Relaxed structures: IrSnSe4

In IrSnSe4, a fraction x of the Sn atoms was replaced by Ge. Every composition used one cell of 12 atoms with 2 of these sites, and the atoms and the lattice relaxed.

IrSnSe4 (P-1), relaxed in r2SCAN+D3(BJ) (our DFT code):
{"group": "P-1", "cell": {"a": 3.711, "b": 6.054, "c": 6.649, "alpha": 101.99, "beta": 90.01, "gamma": 107.84}, "sites": [["Ir", "1f", 0.5, 0, 0.5], ["Se", "2i", 0.1197, 0.2396, 0.3968], ["Se", "2i", 0.369, 0.7379, 0.1515], ["Sn", "1a", 0, 0, 0]]}

IrSnSe4 (P-1), relaxed in rVV10 (our DFT code):
{"group": "P-1", "cell": {"a": 3.794, "b": 6.103, "c": 6.81, "alpha": 77.77, "beta": 90.0, "gamma": 71.92}, "sites": [["Ir", "1f", 0.5, 0, 0.5], ["Se", "2i", 0.1214, 0.7571, 0.3987], ["Se", "2i", 0.366, 0.2683, 0.1532], ["Sn", "1a", 0, 0, 0]]}

IrSnSe4 (P-1), relaxed in optPBE-vdW (VASP):
{"group": "P-1", "cell": {"a": 3.779, "b": 6.185, "c": 6.785, "alpha": 78.13, "beta": 90.0, "gamma": 72.23}, "sites": [["Ir", "1f", 0.5, 0, 0.5], ["Se", "2i", 0.1189, 0.762, 0.397], ["Se", "2i", 0.3692, 0.2621, 0.1546], ["Sn", "1a", 0, 0, 0]]}

IrSnSe4 (P-1), relaxed in HSE06+D3(BJ) (our DFT code):
{"group": "P-1", "cell": {"a": 3.663, "b": 5.852, "c": 6.569, "alpha": 77.13, "beta": 89.98, "gamma": 71.82}, "sites": [["Ir", "1f", 0.5, 0, 0.5], ["Se", "2i", 0.1234, 0.7523, 0.4005], ["Se", "2i", 0.3644, 0.2715, 0.1468], ["Sn", "1a", 0, 0, 0]]}

Ir2SnGeSe8 (P-1), relaxed in rVV10 (our DFT code):
{"group": "P-1", "cell": {"a": 6.068, "b": 7.521, "c": 7.658, "alpha": 119.38, "beta": 91.36, "gamma": 107.88}, "sites": [["Ge", "1a", 0, 0, 0], ["Ir", "1b", 0, 0, 0.5], ["Ir", "1g", 0, 0.5, 0.5], ["Se", "2i", 0.2376, 0.2511, 0.3846], ["Se", "2i", 0.2474, 0.7597, 0.3971], ["Se", "2i", 0.2632, 0.7499, 0.852], ["Se", "2i", 0.2634, 0.2333, 0.8529], ["Sn", "1c", 0, 0.5, 0]]}

Ir2SnGeSe8 (P-1), relaxed in optPBE-vdW (VASP):
{"group": "P-1", "cell": {"a": 6.158, "b": 7.486, "c": 7.625, "alpha": 119.38, "beta": 91.29, "gamma": 107.56}, "sites": [["Ge", "1a", 0, 0, 0], ["Ir", "1b", 0, 0, 0.5], ["Ir", "1g", 0, 0.5, 0.5], ["Se", "2i", 0.2324, 0.249, 0.3827], ["Se", "2i", 0.2424, 0.758, 0.3957], ["Se", "2i", 0.2566, 0.7485, 0.8513], ["Se", "2i", 0.2568, 0.2307, 0.8521], ["Sn", "1c", 0, 0.5, 0]]}

Ir2SnGeSe8 (P-1), relaxed in HSE06+D3(BJ) (our DFT code):
{"group": "P-1", "cell": {"a": 5.82, "b": 7.243, "c": 7.385, "alpha": 119.29, "beta": 92.2, "gamma": 107.88}, "sites": [["Ge", "1a", 0, 0, 0], ["Ir", "1b", 0, 0, 0.5], ["Ir", "1g", 0, 0.5, 0.5], ["Se", "2i", 0.2411, 0.2517, 0.3847], ["Se", "2i", 0.253, 0.7627, 0.4002], ["Se", "2i", 0.2659, 0.7556, 0.8592], ["Se", "2i", 0.2668, 0.2366, 0.8608], ["Sn", "1c", 0, 0.5, 0]]}

IrGeSe4 (P-1), relaxed in r2SCAN+D3(BJ) (our DFT code):
{"group": "P-1", "cell": {"a": 3.636, "b": 6.002, "c": 6.383, "alpha": 78.54, "beta": 90.0, "gamma": 72.42}, "sites": [["Ge", "1a", 0, 0, 0], ["Ir", "1f", 0.5, 0, 0.5], ["Se", "2i", 0.1187, 0.7619, 0.3819], ["Se", "2i", 0.3746, 0.2513, 0.137]]}

IrGeSe4 (P-1), relaxed in rVV10 (our DFT code):
{"group": "P-1", "cell": {"a": 3.723, "b": 6.039, "c": 6.545, "alpha": 101.28, "beta": 90.0, "gamma": 107.93}, "sites": [["Ge", "1a", 0, 0, 0], ["Ir", "1f", 0.5, 0, 0.5], ["Se", "2i", 0.1207, 0.2417, 0.3834], ["Se", "2i", 0.371, 0.7418, 0.1407]]}

IrGeSe4 (P-1), relaxed in HSE06+D3(BJ) (our DFT code):
{"group": "P-1", "cell": {"a": 3.57, "b": 5.801, "c": 6.335, "alpha": 77.32, "beta": 89.98, "gamma": 72.19}, "sites": [["Ge", "1a", 0, 0, 0], ["Ir", "1f", 0.5, 0, 0.5], ["Se", "2i", 0.1224, 0.7536, 0.3856], ["Se", "2i", 0.3701, 0.2609, 0.1321]]}
